Relaxed structures: TaSi2

In TaSi2, one Si atom in 18 was replaced by Li, Co or Bi. All runs used one cell of 27 atoms, in which the atoms and the lattice relaxed.

Li substituting for Si in TaSi2 (P3212), 1 in 18, relaxed in r2SCAN:
27
Lattice="4.777 0 6.5854 -2.3911 4.1371 6.5873 -2.3911 -4.1371 6.5873" pbc="T T T"
Si -1.202 -0.704 4.4
Si 1.107 0.636 4.401
Ta -1.222 2.04 4.399
Li -2.391 -2.742 6.587
Si -0.091 -1.368 6.585
Ta 2.338 -0.018 6.588
Ta -2.391 0.105 6.587
Si 0.005 1.323 6.594
Si -2.391 2.892 6.587
Si 3.664 0.656 8.742
Si 1.143 -0.655 8.767
Si -1.125 0.654 8.789
Ta 1.209 2.073 8.792
Si -1.265 3.514 8.751
Ta -1.14 -2.073 8.856
Ta 1.135 -2.073 10.904
Si -1.148 -0.655 10.993
Si -3.669 0.656 11.018
Si 1.12 0.654 10.971
Ta -1.214 2.073 10.968
Si 1.26 3.514 11.009
Si 0.085 -1.368 13.175
Ta -2.343 -0.018 13.171
Si -0.01 1.323 13.165
Si 1.197 -0.704 15.36
Si -1.113 0.636 15.359
Ta 1.217 2.04 15.361

Li substituting for Si in TaSi2 (P3212), 1 in 18, relaxed in PBEsol:
27
Lattice="4.7592 0 6.576 -2.3824 4.1213 6.578 -2.3824 -4.1213 6.578" pbc="T T T"
Si -1.201 -0.699 4.391
Si 1.111 0.64 4.395
Ta -1.216 2.035 4.392
Li -2.382 -2.731 6.578
Si -0.092 -1.372 6.572
Ta 2.331 -0.019 6.577
Ta -2.382 0.098 6.578
Si 0.003 1.324 6.586
Si -2.382 2.878 6.578
Si 3.647 0.662 8.724
Si -1.25 3.494 8.742
Ta -1.141 -2.065 8.837
Si 1.145 -0.66 8.754
Si -1.128 0.655 8.776
Ta 1.202 2.065 8.78
Ta 1.136 -2.065 10.895
Si -1.151 -0.66 10.978
Si -3.653 0.662 11.008
Si 1.123 0.655 10.956
Ta -1.208 2.065 10.952
Si 1.245 3.494 10.99
Si -0.009 1.324 13.146
Si 0.086 -1.372 13.16
Ta -2.336 -0.019 13.155
Si 1.195 -0.699 15.341
Si -1.116 0.64 15.337
Ta 1.21 2.035 15.34

Co substituting for Si in TaSi2 (P3212), 1 in 18, spin-polarized, relaxed in r2SCAN:
27
Lattice="4.7739 0 6.5868 -2.3879 4.1261 6.5873 -2.3879 -4.1261 6.5873" pbc="T T T"
Si -1.168 -0.668 4.376
Si 1.127 0.647 4.403
Ta -1.196 2.058 4.404
Co -2.388 -2.771 6.587
Si -0.109 -1.39 6.558
Ta -2.388 0.037 6.587
Ta 2.351 -0.024 6.589
Si -0.009 1.3 6.595
Si -2.388 2.95 6.587
Si 3.668 0.682 8.72
Ta -1.176 -2.066 8.832
Si 1.126 -0.661 8.758
Si -1.146 0.653 8.787
Ta 1.187 2.064 8.778
Si -1.259 3.486 8.774
Ta 1.174 -2.066 10.93
Si -1.128 -0.661 11.004
Si -3.669 0.682 11.041
Si 1.144 0.653 10.974
Ta -1.188 2.064 10.983
Si 1.257 3.486 10.987
Si 0.107 -1.39 13.203
Ta -2.353 -0.024 13.172
Si 0.008 1.3 13.166
Si 1.166 -0.668 15.386
Si -1.129 0.647 15.358
Ta 1.195 2.058 15.358

Co substituting for Si in TaSi2 (P3212), 1 in 18, spin-polarized, relaxed in PBEsol:
27
Lattice="4.7533 0 6.5865 -2.3668 4.1104 6.5792 -2.3668 -4.1104 6.5792" pbc="T T T"
Si -1.163 -0.653 4.359
Si 1.138 0.645 4.4
Ta -1.178 2.051 4.394
Si -0.131 -1.405 6.536
Co -2.367 -2.762 6.579
Ta -2.367 0.028 6.579
Ta 2.367 -0.022 6.575
Si -0.002 1.304 6.59
Si -2.367 2.955 6.579
Si 1.134 -0.666 8.744
Si 3.668 0.698 8.686
Ta -1.166 -2.057 8.814
Si -1.143 0.649 8.781
Ta 1.189 2.053 8.773
Si -1.234 3.458 8.777
Ta 1.186 -2.057 10.931
Si -1.114 -0.666 11.001
Si 1.163 0.649 10.964
Ta -1.17 2.053 10.972
Si 1.254 3.458 10.968
Si -3.648 0.698 11.059
Si 0.151 -1.405 13.209
Ta -2.347 -0.022 13.17
Si 0.022 1.304 13.155
Si -1.118 0.645 15.345
Si 1.183 -0.653 15.386
Ta 1.197 2.051 15.351

Bi substituting for Si in TaSi2 (P3212), 1 in 18, relaxed in r2SCAN:
27
Lattice="4.8402 0 6.6299 -2.4046 4.1955 6.6186 -2.4046 -4.1955 6.6186" pbc="T T T"
Si -1.134 -0.667 4.446
Si 1.151 0.64 4.427
Ta -1.182 2.113 4.406
Bi -2.405 -2.825 6.619
Ta 2.384 -0.036 6.63
Ta -2.405 0.068 6.619
Si 0.02 1.345 6.62
Si -2.405 2.734 6.619
Si 0.068 -1.284 6.663
Si 1.157 -0.622 8.836
Si -1.122 0.676 8.825
Ta 1.23 2.101 8.827
Si -1.24 3.524 8.838
Ta -1.126 -2.079 8.933
Si 3.587 0.594 8.963
Ta 1.157 -2.079 10.935
Si -3.556 0.594 10.904
Si -1.126 -0.622 11.031
Si 1.153 0.676 11.042
Ta -1.199 2.101 11.04
Si 1.271 3.524 11.03
Si -0.037 -1.284 13.204
Ta -2.353 -0.036 13.238
Si 0.011 1.345 13.248
Si 1.165 -0.667 15.421
Si -1.12 0.64 15.44
Ta 1.213 2.113 15.461

Bi substituting for Si in TaSi2 (P3212), 1 in 18, relaxed in PBEsol:
27
Lattice="4.8217 0 6.6245 -2.3949 4.179 6.6129 -2.3949 -4.179 6.6129" pbc="T T T"
Si -1.136 -0.673 4.443
Si 1.153 0.644 4.424
Ta -1.178 2.105 4.405
Bi -2.395 -2.812 6.613
Ta 2.375 -0.035 6.626
Ta -2.395 0.068 6.613
Si 0.021 1.345 6.615
Si -2.395 2.724 6.613
Si 0.068 -1.287 6.657
Si 1.157 -0.625 8.828
Si -1.126 0.677 8.819
Ta 1.226 2.093 8.82
Si -1.229 3.508 8.829
Ta -1.125 -2.071 8.923
Si 3.571 0.598 8.954
Ta 1.157 -2.071 10.927
Si -3.54 0.598 10.897
Si -1.125 -0.625 11.023
Si 1.158 0.677 11.032
Ta -1.194 2.093 11.03
Si 1.261 3.508 11.021
Si -0.036 -1.287 13.194
Ta -2.343 -0.035 13.225
Si 0.011 1.345 13.236
Si 1.168 -0.673 15.408
Si -1.121 0.644 15.426
Ta 1.209 2.105 15.446
